Relaxed structures: HfNbN2

In HfNbN2, every Nb atom was replaced by V, Zr, Ta or W. Each began in the structure of HfNbN2, and the atoms and the lattice relaxed within its symmetry.

HfWN2 (P4/mmm), unstable to distortion according to a learned potential, relaxed in PBE (VASP):
{"group": "P4/mmm", "cell": {"a": 3.138, "c": 4.447}, "sites": [["Hf", "1b", 0, 0, 0.5], ["N", "1a", 0, 0, 0], ["N", "1d", 0.5, 0.5, 0.5], ["W", "1c", 0.5, 0.5, 0]]}

HfWN2 (P4/mmm), held on the lattice of HfNbN2, relaxed in PBE (VASP):
{"group": "P4/mmm", "cell": {"a": 3.165, "c": 4.485}, "sites": [["Hf", "1b", 0, 0, 0.5], ["N", "1a", 0, 0, 0], ["N", "1d", 0.5, 0.5, 0.5], ["W", "1c", 0.5, 0.5, 0]]}
